Orthorhombic Au2CdSiSe4 from first principles

This crystal was derived from Cu2CdSiSe4 (Pmn21) by replacing Cu by Au.

Method
VASP relaxed the cell in r2SCAN, with PBE PAW potentials (Si, Se, Cd, Au), a 520 eV cutoff, Gaussian smearing of 0.02 eV. That geometry also served for G0W0@HSE06 (VASP).

Computing times, on virtual CPUs of a shared Intel Xeon server
Method | k-points | One run
r2SCAN (VASP) | 3×3×4 | 3.5 min on 8 CPUs
r2SCAN+D4 (VASP) | 3×3×4 | 13 min on 2 CPUs
TASK (VASP) | 3×3×4 | 8.1 min on 2 CPUs
M05 (VASP) | 2×2×2 | 5.7 min on 16 CPUs
HSE06 (VASP) | 2×2×2 | 4.1 min on 16 CPUs
G0W0@HSE06 (VASP) | 1×1×2 | 18 min on 16 CPUs
evGW0@PBEsol (VASP) | 1×1×2 | 15 min on 8 CPUs
One run is the wall time to compute the 16-atom cell from scratch, at fixed geometry with those k-points, plus any analysis of its bands, orbitals and charges, which differs between methods.

The G0W0@HSE06 gap is rough, as its basis and k-mesh aren't fully converged. Optical values are for the mean permittivity over polarisations, from direct transitions, broadened by 0.1 eV or more, and lack excitons, local fields and phonons. They have a k-mesh of their own (4×4×6), which can leave them a few per cent off. For G0W0@HSE06 they come from the transitions of r2SCAN, all moved by the difference between the direct gaps, which can jump by a few tenths of an eV where that gap changes its k-point or its bands. The onset of absorption is not the band gap. In tests on known crystals, it was typically 23% too low in PBEsol and 8% too low in r2SCAN.

Properties
Property | r2SCAN | G0W0@HSE06
Band gap (eV) | 1.25 | 2.05
Formation energy (eV/atom) | −0.334 | n/a
Volume per atom (Å³) | 25.79 | n/a
Onset of strong absorption (10 per μm), in eV | 2.53 | 3.17

In r2SCAN the gap is indirect; the valence edge is mainly Se p and Au d. The self-consistent evGW0@PBEsol in the program VASP gives a band gap of 1.65 eV. M05 typically makes a semiconductor's gap 0.8 eV too wide. The hybrid M05 in the program VASP disagrees on the band gap, giving 2.70 eV. PBEsol in the program VASP disagrees on the band gap, giving 0.72 eV.

Stability
At 0 K, the machine-learned potential MACE-MPA-0+D3(BJ) finds no imaginary vibration in a supercell of 32 atoms.

Structure
The crystal is orthorhombic (Pmn21). Its primitive cell in fractional coordinates:
a, b, c = 8.09, 7.524, 6.78 Å; α, β, γ = 90°, 90°, 90°
Si 0 0.6951 0.4874
Si 0.5 0.3049 0.9874
Au 0.3013 0.7333 0.0631
Au 0.1987 0.2667 0.5631
Au 0.6987 0.7333 0.0631
Au 0.8013 0.2667 0.5631
Se 0 0.7046 0.8222
Se 0.5 0.2954 0.3222
Se 0 0.4173 0.3368
Se 0.5 0.5827 0.8368
Se 0.2274 0.8557 0.3879
Se 0.2726 0.1443 0.8879
Se 0.7726 0.8557 0.3879
Se 0.7274 0.1443 0.8879
Cd 0 0.3624 0.9104
Cd 0.5 0.6376 0.4104